Crystal record: HfZrSnGeO8 (Pmmm)

HfZrSnGeO8 was modelled from HfSn2GeO8 (Pmmm; itself made from SnO2 by substitution) by replacing 50% of the Sn by Zr in an ordered pattern.

How was it computed?
PBEsol: plane-wave DFT (VASP), gave the structure
HSE06@PBE: hybrid DFT (GPAW), at the PBEsol geometry
MACE-MPA-0: machine-learned potential, relaxed for itself

Computing times, on virtual CPUs of a shared server
Method | k-points | One run
PBEsol (VASP) | 9×4×4 | not given
r2SCAN (VASP) | 9×4×4 | not given
HSE06@PBE (GPAW) | 5×2×2 | 2.4 min on 4 CPUs
MACE-MPA-0 | n/a | under 1 s on 1 CPU
One run is the wall time to compute the 12-atom cell from scratch, at fixed geometry with those k-points, plus any analysis of its bands, orbitals and charges, which differs between methods.

Where are the atoms?
data_HfZrSnGeO8
_symmetry_space_group_name_H-M 'Pmmm'
_symmetry_Int_Tables_number 47
_cell_length_a 3.137
_cell_length_b 6.685
_cell_length_c 6.74
_cell_angle_alpha 90
_cell_angle_beta 90
_cell_angle_gamma 90
loop_
_atom_site_label
_atom_site_fract_x
_atom_site_fract_y
_atom_site_fract_z
O1 0.5 0.3052 0.5
O2 0 0 0.3059
O3 0.5 0.2094 0
O4 0 0.5 0.1825
Ge1 0.5 0.5 0
Zr1 0 0 0
Sn1 0 0.5 0.5
Hf1 0.5 0 0.5

Hf has 6 O at 2.04 Å; Zr has 6 O at 2.06 to 2.10 Å; Sn has 6 O at 2.04 to 2.14 Å.

What is known of its stability?
At 0 K, PBEsol finds no imaginary vibration at the zone centre.

What does the calculation predict?
Band gap (eV): PBEsol gives 1.30, HSE06@PBE gives 3.12
Formation energy (eV/atom): PBEsol gives −2.609, MACE-MPA-0 gives −2.635
Volume per atom (Å³): PBEsol gives 11.78, MACE-MPA-0 gives 12.17
Bulk modulus (GPa): MACE-MPA-0 gives 189
Harmonic-mean electron mass (m_e): PBEsol gives 0.335
Harmonic-mean hole mass (m_e): PBEsol gives 1.89

In PBEsol the gap is direct; the valence edge is mainly O p.